Computed properties of Cs3K9Zn2Se8 (Cm)

Cs3K9Zn2Se8 was modelled from K6ZnSe4 (P63mc) by replacing 25% of the K by Cs in an ordered pattern.

Method
We optimised the atoms and lattice with plane-wave PBE in VASP, keeping the symmetry. For comparison we relaxed it with the machine-learned potential PET-OMat-S.

Computing times, on virtual CPUs of a shared server
Method | k-points | Work | Runs | Total CPU time
PBE (VASP) | 3×3×3 | 5 cells of 22 atoms, relaxed | 43 | 6.9 h
PET-OMat-S | n/a | 5 cells of 22 atoms, relaxed, some with phonons and elastic constants | 436 | 3 min
This crystal was computed as one of a series. A total includes any relaxation, mostly from another method's geometry, and further runs for band edges, spin states, other properties or references, whose cells and meshes can differ.

Structure
Monoclinic, Cm (No. 8), with a = 17.643 Å, b = 10.831 Å, c = 8.204 Å, β = 90.9°
K 4b (0.4250, 0.2656, 0.048), 4b (0.0757, 0.2331, 0.540), 4b (0.2369, 0.2942, 0.867), 2a (0.5299, 0, 0.868), 4b (0.2631, 0.2068, 0.365)
Cs 2a (0.1265, 0, 0.032), 2a (0.8697, 0, 0.551), 2a (0.4694, 0, 0.369)
Zn 2a (0.3284, 0, 0.755), 2a (0.6725, 0, 0.251)
Se 2a (0.3251, 0, 0.065), 2a (0.6699, 0, 0.569), 4b (0.3995, 0.1967, 0.671), 2a (0.1928, 0, 0.629), 4b (0.1031, 0.3053, 0.153), 2a (0.8091, 0, 0.142)

Stability
At 0 K, PET-OMat-S finds no imaginary vibration in a supercell of 44 atoms. Its PBE energy of mixing from K6ZnSe4 and Cs6ZnSe4 in the P63mc structure is +15 meV/atom.

Properties
Property | PBE | PET-OMat-S
Band gap (eV) | 1.67 | n/a
Formation energy (eV/atom) | −1.063 | −1.066
Volume per atom (Å³) | 35.63 | 35.64
Bulk modulus (GPa) | n/a | 17
Harmonic-mean electron mass (m_e) | 0.279 | n/a

In PBE the gap is nearly direct; the valence edge is mainly Se p.